Crystal record: NiCuIn3 (P3m1)

This crystal was derived from NiCuAl3 (P3m1; itself made from Cu2Al3 by substitution) by replacing Al by In.

Structure relaxed by PBE in the program VASP.

Computing times, on virtual CPUs of a shared server
Method | k-points | One run
PBE (VASP) | 11×11×8 | 2.9 min on 1 CPU
One run is the wall time to compute the 5-atom cell from scratch, at fixed geometry with those k-points, plus any analysis of its bands, orbitals and charges, which differs between methods.

The properties listed below are for a state with no moment on Ni. The plasma energy is the unscreened one, from the bands' slopes on the Fermi surface, which was sampled on a fine grid of its own, and not on the k-mesh. It is not the plasmon's energy, which is shifted by transitions between bands. Among metals that have been measured, Drude fits to optical data mostly come within 10% of such values for simple and noble metals. They are up to about 40% lower for transition metals and their compounds, and lower still for strongly correlated ones. The mean over directions is a root mean square. The product ρλ of resistivity and mean free path follows from the Fermi surface alone, which was sampled on a fine grid of its own, and not on the k-mesh. It assumes one mean free path λ for all electrons, and gives neither ρ nor λ by itself. The smaller it is, the less resistivity a thin film's or wire's surfaces add. As a guide to real films it is rough: among metals that have been measured, fits to resistivity against thickness match it for some, and are larger for most, at times tenfold. The mean over directions is a harmonic one.

Property | PBE
Formation energy (eV/atom) | −0.067
Volume per atom (Å³) | 19.04
Drude plasma energy (mean over directions), in eV | 5.44
Resistivity times mean free path, ρλ (mean over directions), in 10⁻¹⁶ Ω m² | 15.8

It has no band gap in PBE.

data_NiCuIn3
_symmetry_space_group_name_H-M 'P3m1'
_symmetry_Int_Tables_number 156
_cell_length_a 4.529
_cell_length_b 4.529
_cell_length_c 5.359
_cell_angle_alpha 90
_cell_angle_beta 90
_cell_angle_gamma 120
loop_
_atom_site_label
_atom_site_fract_x
_atom_site_fract_y
_atom_site_fract_z
In1 0 0 0.0227
In2 0.3333 0.6667 0.3529
In3 0.6667 0.3333 0.6373
Ni1 0.6667 0.3333 0.1332
Cu1 0.3333 0.6667 0.8539